Relaxed structures: Ta

In pure Ta, one Ta atom in 32 was replaced by Cr or Y. All runs used one cell of 32 atoms, in which the atoms and the lattice relaxed.

Ta (Im-3m), relaxed in SOGGA (VASP):
{"group": "Im-3m", "cell": {"a": 3.277}, "sites": [["Ta", "2a", 0, 0, 0]]}

Cr substituting for Ta in Ta (Im-3m), 1 in 32, relaxed in r2SCAN (our DFT code):
{"group": "Fm-3m", "cell": {"a": 13.174}, "sites": [["Cr", "4a", 0, 0, 0], ["Ta", "4b", 0, 0, 0.5], ["Ta", "8c", 0.25, 0.25, 0.25], ["Ta", "24d", 0, 0.25, 0.25], ["Ta", "24e", 0, 0, 0.2527], ["Ta", "32f", 0.1208, 0.1208, 0.1208], ["Ta", "32f", 0.1258, 0.1258, 0.3742]]}

Cr substituting for Ta in Ta (Im-3m), 1 in 32, relaxed in PBEsol (our DFT code):
{"group": "Fm-3m", "cell": {"a": 13.076}, "sites": [["Cr", "4a", 0, 0, 0], ["Ta", "4b", 0, 0, 0.5], ["Ta", "8c", 0.25, 0.25, 0.25], ["Ta", "24d", 0, 0.25, 0.25], ["Ta", "24e", 0, 0, 0.2516], ["Ta", "32f", 0.1213, 0.1213, 0.1213], ["Ta", "32f", 0.1258, 0.1258, 0.3742]]}

Cr substituting for Ta in Ta (Im-3m), 1 in 32, relaxed in SOGGA (VASP):
{"group": "Fm-3m", "cell": {"a": 13.061}, "sites": [["Cr", "4a", 0, 0, 0], ["Ta", "4b", 0, 0, 0.5], ["Ta", "8c", 0.25, 0.25, 0.25], ["Ta", "24d", 0, 0.25, 0.25], ["Ta", "24e", 0, 0, 0.2517], ["Ta", "32f", 0.1213, 0.1213, 0.1213], ["Ta", "32f", 0.1258, 0.1258, 0.3742]]}

Cr substituting for Ta in Ta (Im-3m), 1 in 32, relaxed in r2SCAN+rVV10 (our DFT code):
{"group": "Fm-3m", "cell": {"a": 13.134}, "sites": [["Cr", "4a", 0, 0, 0], ["Ta", "4b", 0, 0, 0.5], ["Ta", "8c", 0.25, 0.25, 0.25], ["Ta", "24d", 0, 0.25, 0.25], ["Ta", "24e", 0, 0, 0.2526], ["Ta", "32f", 0.1209, 0.1209, 0.1209], ["Ta", "32f", 0.1258, 0.1258, 0.3742]]}

Cr substituting for Ta in Ta (Im-3m), 1 in 32, relaxed in HSE06 (our DFT code):
{"group": "Fm-3m", "cell": {"a": 13.191}, "sites": [["Cr", "4a", 0, 0, 0], ["Ta", "4b", 0, 0, 0.5], ["Ta", "8c", 0.25, 0.25, 0.25], ["Ta", "24d", 0, 0.25, 0.25], ["Ta", "24e", 0, 0, 0.2552], ["Ta", "32f", 0.1194, 0.1194, 0.1194], ["Ta", "32f", 0.1261, 0.1261, 0.3739]]}

Y substituting for Ta in Ta (Im-3m), 1 in 32, relaxed in r2SCAN (our DFT code):
{"group": "Fm-3m", "cell": {"a": 13.28}, "sites": [["Ta", "4b", 0, 0, 0.5], ["Ta", "8c", 0.25, 0.25, 0.25], ["Ta", "24d", 0, 0.25, 0.25], ["Ta", "24e", 0, 0, 0.2515], ["Ta", "32f", 0.1248, 0.1248, 0.3752], ["Ta", "32f", 0.1288, 0.1288, 0.1288], ["Y", "4a", 0, 0, 0]]}

Y substituting for Ta in Ta (Im-3m), 1 in 32, relaxed in PBEsol (our DFT code):
{"group": "Fm-3m", "cell": {"a": 13.181}, "sites": [["Ta", "4b", 0, 0, 0.5], ["Ta", "8c", 0.25, 0.25, 0.25], ["Ta", "24d", 0, 0.25, 0.25], ["Ta", "24e", 0, 0, 0.2514], ["Ta", "32f", 0.1247, 0.1247, 0.3753], ["Ta", "32f", 0.1286, 0.1286, 0.1286], ["Y", "4a", 0, 0, 0]]}

Y substituting for Ta in Ta (Im-3m), 1 in 32, relaxed in SOGGA (VASP):
{"group": "Fm-3m", "cell": {"a": 13.162}, "sites": [["Ta", "4b", 0, 0, 0.5], ["Ta", "8c", 0.25, 0.25, 0.25], ["Ta", "24d", 0, 0.25, 0.25], ["Ta", "24e", 0, 0, 0.2514], ["Ta", "32f", 0.1248, 0.1248, 0.3752], ["Ta", "32f", 0.1284, 0.1284, 0.1284], ["Y", "4a", 0, 0, 0]]}

Y substituting for Ta in Ta (Im-3m), 1 in 32, relaxed in r2SCAN+rVV10 (our DFT code):
{"group": "Fm-3m", "cell": {"a": 13.238}, "sites": [["Ta", "4b", 0, 0, 0.5], ["Ta", "8c", 0.25, 0.25, 0.25], ["Ta", "24d", 0, 0.25, 0.25], ["Ta", "24e", 0, 0, 0.2515], ["Ta", "32f", 0.1248, 0.1248, 0.3752], ["Ta", "32f", 0.1286, 0.1286, 0.1286], ["Y", "4a", 0, 0, 0]]}

Y substituting for Ta in Ta (Im-3m), 1 in 32, relaxed in HSE06 (our DFT code):
{"group": "Fm-3m", "cell": {"a": 13.295}, "sites": [["Ta", "4b", 0, 0, 0.5], ["Ta", "8c", 0.25, 0.25, 0.25], ["Ta", "24d", 0, 0.25, 0.25], ["Ta", "24e", 0, 0, 0.2514], ["Ta", "32f", 0.1249, 0.1249, 0.3751], ["Ta", "32f", 0.129, 0.129, 0.129], ["Y", "4a", 0, 0, 0]]}
